Relaxed structures: In2Ga3Sb5

In In2Ga3Sb5, one Ga atom in 9 (site 2 of 2) was replaced by Be, Si or Zn. All runs used one cell of 30 atoms, in which the atoms and the lattice relaxed.

In2Ga3Sb5 (C2), relaxed in r2SCAN:
{"group": "C2", "cell": {"a": 14.032, "b": 6.311, "c": 9.926, "beta": 134.8}, "sites": [["Ga", "2a", 0, 0.8018, 0], ["Ga", "4c", 0.104, 0.2999, 0.8071], ["In", "4c", 0.1996, 0.7998, 0.6032], ["Sb", "2b", 0, 0.5205, 0.5], ["Sb", "4c", 0.0873, 0.0504, 0.2842], ["Sb", "4c", 0.1949, 0.5637, 0.087]]}

Be substituting for Ga (site 2 of 2) in In2Ga3Sb5 (C2), 1 in 9, relaxed in r2SCAN:
30
Lattice="-7.0027 0 -6.9737 7.0112 0 -6.9821 -0.0042 -9.3885 6.9779" pbc="T T T"
Ga -1.315 -1.215 -9.751
In 2.743 -1.224 -8.423
Sb -2 -2.816 -7.737
Ga 0.004 -4.371 -6.978
Sb 2.009 -2.816 -6.219
In -2.822 -7.479 -5.578
In 4.248 -4.413 -5.588
In -2.734 -1.224 -5.533
Sb -0.618 -5.863 -4.856
Sb 6.4 -2.728 -4.857
Ga -5.636 -4.409 -4.223
Ga 1.324 -1.215 -4.205
Ga 1.333 -7.542 -4.134
Sb -3.501 -9.254 -3.487
Sb 3.506 -6.138 -3.491
Sb -3.501 -3.004 -3.487
Ga -1.367 -4.409 -2.75
Sb -6.385 -5.863 -2.117
Sb 0.611 -2.728 -2.125
Sb 0.562 -8.898 -1.981
In -4.181 -7.479 -1.396
In 2.763 -4.413 -1.394
Sb 5.012 -9.072 -0.783
Sb -1.857 -6.039 -0.718
Be 0 -7.499 0
Ga 0 -1.245 0
Sb 1.857 -6.039 0.718
Sb -5.012 -9.072 0.783
Sb -0.562 -8.898 1.981
Ga -1.333 -7.542 4.134

Be substituting for Ga (site 2 of 2) in In2Ga3Sb5 (C2), 1 in 9, relaxed in PBE:
30
Lattice="-7.0787 0 -7.0485 7.0911 0 -7.0609 -0.0062 -9.4991 7.0547" pbc="T T T"
Ga -1.327 -1.224 -9.851
In 2.773 -1.239 -8.518
Sb -2.025 -2.852 -7.819
Ga 0.006 -4.422 -7.055
Sb 2.038 -2.852 -6.29
In 4.301 -4.467 -5.651
In -2.76 -1.239 -5.591
Sb -0.629 -5.934 -4.91
Sb 6.471 -2.759 -4.908
Ga -5.698 -4.465 -4.274
Ga 1.339 -1.224 -4.259
Ga 1.345 -7.631 -4.175
Sb -3.539 -9.356 -3.524
Sb 3.546 -6.208 -3.53
Sb -3.539 -3.039 -3.524
Ga -1.381 -4.465 -2.774
Sb 0.62 -2.759 -2.153
Sb -6.45 -5.934 -2.139
Sb 0.567 -8.994 -1.985
In -4.221 -7.566 -1.404
In 2.79 -4.467 -1.41
Sb 5.065 -9.18 -0.795
Sb -1.863 -6.121 -0.716
Be 0 -7.588 0
Ga 0 -1.26 0
Sb 1.863 -6.121 0.716
Sb -5.065 -9.18 0.795
In 4.221 -7.566 1.404
Sb -0.567 -8.994 1.985
Ga -1.345 -7.631 4.175

Si substituting for Ga (site 2 of 2) in In2Ga3Sb5 (C2), 1 in 9, relaxed in r2SCAN:
30
Lattice="-7.0401 0 -7.0132 7.0894 0 -7.0626 -0.0246 -9.4977 7.0379" pbc="T T T"
Ga -1.357 -1.271 -9.825
In 2.839 -1.279 -8.474
Sb -1.995 -2.869 -7.792
Ga 0.025 -4.427 -7.038
Sb 2.044 -2.869 -6.284
In 4.309 -4.428 -5.585
In -2.79 -1.279 -5.601
Sb -0.625 -5.928 -4.92
Sb 6.476 -2.732 -4.914
Ga 1.406 -1.271 -4.251
Ga 1.359 -7.571 -4.214
Ga -5.71 -4.433 -4.186
Sb -3.52 -9.357 -3.507
Sb 3.545 -6.201 -3.531
Sb -3.52 -3.048 -3.507
Ga -1.331 -4.433 -2.828
Sb 0.611 -9.075 -2.101
Sb -6.415 -5.928 -2.093
Sb 0.613 -2.732 -2.149
In 2.78 -4.428 -1.477
In -4.249 -7.63 -1.392
Sb 5.07 -9.183 -0.823
Sb -1.971 -6.024 -0.747
Si 0 -7.584 0
Ga 0 -1.251 0
Sb 1.971 -6.024 0.747
Sb -5.07 -9.183 0.823
In 4.249 -7.63 1.392
Sb -0.611 -9.075 2.101
Ga -1.359 -7.571 4.214

Si substituting for Ga (site 2 of 2) in In2Ga3Sb5 (C2), 1 in 9, relaxed in PBE:
30
Lattice="-7.1322 0 -7.0922 7.1713 0 -7.1314 -0.0196 -9.6193 7.1118" pbc="T T T"
Ga -1.385 -1.283 -9.923
In 2.869 -1.294 -8.56
Sb -2.03 -2.91 -7.873
Ga 0.02 -4.482 -7.112
Sb 2.07 -2.91 -6.351
In -2.83 -1.294 -5.664
In 4.361 -4.485 -5.638
Sb -0.642 -6.006 -4.973
Sb 6.551 -2.767 -4.958
Ga 1.369 -7.664 -4.253
Ga 1.424 -1.283 -4.3
Ga -5.783 -4.489 -4.236
Sb 3.586 -6.28 -3.566
Sb -3.566 -9.472 -3.546
Sb -3.566 -3.085 -3.546
Ga -1.349 -4.489 -2.856
Sb 0.62 -2.767 -2.174
Sb 0.617 -9.191 -2.113
Sb -6.49 -6.006 -2.119
In 2.81 -4.485 -1.494
In -4.299 -7.727 -1.404
Sb 5.132 -9.303 -0.832
Sb -1.992 -6.108 -0.751
Si 0 -7.679 0
Ga 0 -1.266 0
Sb -5.132 -9.303 0.832
Sb 1.992 -6.108 0.751
In 4.299 -7.727 1.404
Sb -0.617 -9.191 2.113
Ga -1.369 -7.664 4.253

Zn substituting for Ga (site 2 of 2) in In2Ga3Sb5 (C2), 1 in 9, relaxed in r2SCAN:
30
Lattice="-7.0376 0 -7.0268 7.031 0 -7.0202 0.0033 -9.4304 7.0235" pbc="T T T"
Ga -1.337 -1.251 -9.854
In 2.77 -1.239 -8.461
Sb -1.998 -2.815 -7.796
Ga -0.003 -4.388 -7.024
Sb 1.992 -2.815 -6.251
In -2.801 -7.515 -5.577
In 4.23 -4.422 -5.622
In -2.777 -1.239 -5.586
Sb -0.599 -5.884 -4.886
Sb 6.412 -2.762 -4.907
Ga 1.361 -7.573 -4.202
Ga -5.66 -4.404 -4.226
Ga 1.33 -1.251 -4.193
Sb -3.519 -9.308 -3.513
Sb 3.516 -6.159 -3.51
Sb -3.519 -2.997 -3.513
Ga -1.377 -4.404 -2.801
Sb 0.596 -9.01 -2.11
Sb -6.439 -5.884 -2.141
Sb 0.619 -2.762 -2.113
In -4.237 -7.515 -1.45
In 2.801 -4.422 -1.398
Sb -1.973 -5.997 -0.777
Sb 5.026 -9.106 -0.745
Zn 0 -7.545 0
Ga 0 -1.248 0
Sb -5.026 -9.106 0.745
Sb 1.973 -5.997 0.777
Sb -0.596 -9.01 2.11
Ga -1.361 -7.573 4.202

Zn substituting for Ga (site 2 of 2) in In2Ga3Sb5 (C2), 1 in 9, relaxed in PBE:
30
Lattice="-7.1183 0 -7.1081 7.1145 0 -7.1042 0.0019 -9.5508 7.1062" pbc="T T T"
Ga -1.351 -1.267 -9.969
In 2.804 -1.255 -8.564
Sb -2.022 -2.849 -7.885
Ga -0.002 -4.443 -7.106
Sb 2.019 -2.849 -6.327
In 4.279 -4.479 -5.691
In -2.832 -7.611 -5.643
In -2.808 -1.255 -5.649
Sb 6.485 -2.799 -4.966
Sb -0.606 -5.96 -4.943
Ga 1.379 -7.67 -4.253
Ga -5.725 -4.461 -4.277
Ga 1.347 -1.267 -4.244
Sb -3.559 -9.422 -3.554
Sb 3.557 -6.233 -3.552
Sb -3.559 -3.033 -3.554
Ga -1.393 -4.461 -2.831
Sb -6.512 -5.96 -2.165
Sb 0.604 -9.124 -2.133
Sb 0.63 -2.799 -2.138
In -4.287 -7.611 -1.465
In 2.836 -4.479 -1.413
Sb 5.081 -9.223 -0.753
Sb -1.995 -6.077 -0.782
Zn 0 -7.643 0
Ga 0 -1.265 0
Sb -5.081 -9.223 0.753
Sb 1.995 -6.077 0.782
Sb -0.604 -9.124 2.133
Ga -1.379 -7.67 4.253
